Computed properties of W2IrPt5 (Amm2)

This crystal was derived from MoIr3 (P63/mmc) by replacing 83.3% of the Ir by Pt in an ordered pattern, then replacing Mo by W.

Structure relaxed by r2SCAN in the program VASP. Also run on that structure: TASK (VASP). Relaxed separately: PBEsol (VASP) and the machine-learned potential PET-OMat-S.

Computing times, on virtual CPUs of a shared Intel Xeon server
Method | k-points | One run
r2SCAN (VASP) | 8×8×9 | not given
r2SCAN (GPAW) | 8×8×9 | 4.3 min on 8 CPUs
PBEsol (VASP) | 8×8×9 | not given
TASK (VASP) | 8×8×9 | not given
PET-OMat-S | n/a | under 1 s on 1 CPU
One run is the wall time to compute the 8-atom cell from scratch, at fixed geometry with those k-points, plus any analysis of its bands, orbitals and charges, which differs between methods.

TASK is a meta-GGA for band gaps, whose exchange depends strongly on the kinetic energy density, with LDA correlation. The density of states is a broadened average over interpolated bands, and can be 20% or more from the value at the Fermi level itself.

Method | Formation energy (eV/atom) | Volume per atom (Å³) | Bulk modulus (GPa) | Density of states within 0.4 eV of E_F (states/eV per atom)
r2SCAN | −0.216 | 15.21 | n/a | 0.63
PBEsol | −0.239 | 14.96 | n/a | 0.69
PET-OMat-S | −0.214 | 15.45 | 278 | n/a
TASK | n/a | n/a | n/a | 0.57

It has no band gap in r2SCAN, and the states at the Fermi level are mainly Pt d and W d.

At 0 K, PET-OMat-S finds no imaginary vibration in a supercell of 64 atoms.

data_W2IrPt5
_symmetry_space_group_name_H-M 'Amm2'
_symmetry_Int_Tables_number 38
_cell_length_a 4.599
_cell_length_b 5.503
_cell_length_c 9.616
_cell_angle_alpha 90
_cell_angle_beta 90
_cell_angle_gamma 90
loop_
_atom_site_label
_atom_site_fract_x
_atom_site_fract_y
_atom_site_fract_z
W1 0 0 0.6703
W2 0.5 0 0.3318
Pt1 0 0.2429 0.4166
Pt2 0.5 0.2558 0.0834
Ir1 0.5 0 0.825
Pt3 0 0 0.173